Relaxed structures: Ti5Se4

Hydrostatic pressure was applied to Ti5Se4. The atoms and the lattice relaxed at each pressure.

Ti5Se4 (I4/m), relaxed in SOGGA (VASP):
{"group": "I4/m", "cell": {"a": 9.562, "c": 3.404}, "sites": [["Se", "8h", 0.0553, 0.2748, 0], ["Ti", "2a", 0, 0, 0], ["Ti", "8h", 0.1298, 0.8059, 0.5]]}

Ti5Se4 (I4/m), at 2.5 GPa, relaxed in r2SCAN (our DFT code):
{"group": "I4/m", "cell": {"a": 9.597, "c": 3.466}, "sites": [["Se", "8h", 0.0566, 0.2734, 0], ["Ti", "2a", 0, 0, 0], ["Ti", "8h", 0.129, 0.8063, 0.5]]}

Ti5Se4 (I4/m), at 2.5 GPa, relaxed in PBEsol (VASP):
{"group": "I4/m", "cell": {"a": 9.512, "c": 3.399}, "sites": [["Se", "8h", 0.055, 0.2759, 0], ["Ti", "2a", 0, 0, 0], ["Ti", "8h", 0.1299, 0.8062, 0.5]]}

Ti5Se4 (I4/m), at 2.5 GPa, relaxed in SOGGA (VASP):
{"group": "I4/m", "cell": {"a": 9.484, "c": 3.377}, "sites": [["Se", "8h", 0.0542, 0.2769, 0], ["Ti", "2a", 0, 0, 0], ["Ti", "8h", 0.1306, 0.806, 0.5]]}

Ti5Se4 (I4/m), at 2.5 GPa, relaxed in HSE06 (our DFT code):
{"group": "I4/m", "cell": {"a": 9.531, "c": 3.437}, "sites": [["Se", "8h", 0.0545, 0.2744, 0], ["Ti", "2a", 0, 0, 0], ["Ti", "8h", 0.1319, 0.8058, 0.5]]}

Ti5Se4 (I4/m), at 5 GPa, relaxed in r2SCAN (our DFT code):
{"group": "I4/m", "cell": {"a": 9.523, "c": 3.438}, "sites": [["Se", "8h", 0.0554, 0.2752, 0], ["Ti", "2a", 0, 0, 0], ["Ti", "8h", 0.1299, 0.8063, 0.5]]}

Ti5Se4 (I4/m), at 5 GPa, relaxed in PBEsol (VASP):
{"group": "I4/m", "cell": {"a": 9.44, "c": 3.374}, "sites": [["Se", "8h", 0.0539, 0.2778, 0], ["Ti", "2a", 0, 0, 0], ["Ti", "8h", 0.1306, 0.8063, 0.5]]}

Ti5Se4 (I4/m), at 5 GPa, relaxed in SOGGA (VASP):
{"group": "I4/m", "cell": {"a": 9.414, "c": 3.352}, "sites": [["Se", "8h", 0.0532, 0.2787, 0], ["Ti", "2a", 0, 0, 0], ["Ti", "8h", 0.1312, 0.8061, 0.5]]}

Ti5Se4 (I4/m), at 5 GPa, relaxed in HSE06 (our DFT code):
{"group": "I4/m", "cell": {"a": 9.462, "c": 3.412}, "sites": [["Se", "8h", 0.0536, 0.276, 0], ["Ti", "2a", 0, 0, 0], ["Ti", "8h", 0.1323, 0.8059, 0.5]]}

Ti5Se4 (I4/m), at 7.5 GPa, relaxed in r2SCAN (our DFT code):
{"group": "I4/m", "cell": {"a": 9.456, "c": 3.413}, "sites": [["Se", "8h", 0.0544, 0.2769, 0], ["Ti", "2a", 0, 0, 0], ["Ti", "8h", 0.1306, 0.8064, 0.5]]}

Ti5Se4 (I4/m), at 7.5 GPa, relaxed in PBEsol (VASP):
{"group": "I4/m", "cell": {"a": 9.375, "c": 3.35}, "sites": [["Se", "8h", 0.053, 0.2795, 0], ["Ti", "2a", 0, 0, 0], ["Ti", "8h", 0.1313, 0.8064, 0.5]]}

Ti5Se4 (I4/m), at 7.5 GPa, relaxed in SOGGA (VASP):
{"group": "I4/m", "cell": {"a": 9.35, "c": 3.33}, "sites": [["Se", "8h", 0.0523, 0.2804, 0], ["Ti", "2a", 0, 0, 0], ["Ti", "8h", 0.1318, 0.8063, 0.5]]}

Ti5Se4 (I4/m), at 7.5 GPa, relaxed in HSE06 (our DFT code):
{"group": "I4/m", "cell": {"a": 9.398, "c": 3.389}, "sites": [["Se", "8h", 0.0528, 0.2775, 0], ["Ti", "2a", 0, 0, 0], ["Ti", "8h", 0.1328, 0.806, 0.5]]}
